Crystal record: BeZnSn2As4 (I-42m)

The starting structure is a calculated one from the Alexandria database (agm004852609).

VASP relaxed the cell in r2SCAN, with PBE PAW potentials (Be, Zn, As, Sn_d), a 450 eV cutoff, Gaussian smearing of 0.1 eV. That geometry also served for the hybrid HSE06 (VASP). A copy was also relaxed with PBEsol (VASP) and the machine-learned potential MACE-MPA-0.

Computing times, on virtual CPUs of a shared Intel Xeon server
Method | k-points | One run
r2SCAN (VASP) | 8×8×8 | 4.8 min on 6 CPUs
PBEsol (VASP) | 8×8×8 | 2.6 min on 1 CPU
SCAN (VASP) | 8×8×8 | 4.7 min on 16 CPUs
HLE17 (VASP) | 8×8×8 | 10 min on 2 CPUs
HSE06 (VASP) | 8×8×8 | 79 min on 16 CPUs
MACE-MPA-0 | n/a | under 1 s on 1 CPU
One run is the wall time to compute the 8-atom cell from scratch, at fixed geometry with those k-points, plus any analysis of its bands, orbitals and charges, which differs between methods. HSE06 (VASP) takes its exact exchange from every second k-point along each axis.

Optical values are for the mean permittivity over polarisations, from direct transitions, broadened by 0.1 eV or more, and lack excitons, local fields and phonons. They have a k-mesh of their own (12×12×12), which can leave them a few per cent off. For HSE06 they come from the transitions of r2SCAN, all moved by the difference between the direct gaps, which can jump by a few tenths of an eV where that gap changes its k-point or its bands. The onset of absorption is not the band gap. In tests on known crystals, it was typically 23% too low in PBEsol and 8% too low in r2SCAN, but 9% too high with the hybrid HSE06. In tests on transparent crystals, the index at 589 nm was typically 11% too high in PBEsol and 6% too high in r2SCAN, and 3 or 4% off with the hybrid HSE06.

{"space_group": "I-42m (No. 121)", "abc_angstrom": [5.782, 5.782, 11.366], "angles": [90, 90, 90], "sites": [["Be", "2a", 0, 0, 0], ["Zn", "2b", 0, 0, 0.5], ["As", "8i", 0.2635, 0.2635, 0.3934], ["Sn", "4d", 0, 0.5, 0.25]]}

Be has 4 As at 2.28 Å; Zn has 4 As at 2.47 Å; Sn has 4 As at 2.62 Å.

At 0 K, MACE-MPA-0 finds no imaginary vibration in a supercell of 64 atoms.

Property | Method and value
Band gap (eV) | r2SCAN gives 0.47, HSE06 gives 0.82, PBEsol gives 0.10
Formation energy (eV/atom) | r2SCAN gives −0.258, PBEsol gives −0.151, MACE-MPA-0 gives −0.185
Volume per atom (Å³) | r2SCAN gives 23.75, PBEsol gives 23.48, MACE-MPA-0 gives 24.41
Onset of strong absorption (10 per μm), in eV | r2SCAN gives 1.82, HSE06 gives 2.10, PBEsol gives 1.46
Reflectance at 589 nm (%) | r2SCAN gives 41.1, HSE06 gives 37.1, PBEsol gives 41.2
Refractive index at 589 nm | r2SCAN gives 4.23, HSE06 gives 4.06, PBEsol gives 4.02

In r2SCAN the gap is indirect; the valence edge is mainly As p; the conduction edge is mainly Sn s, As p and As s.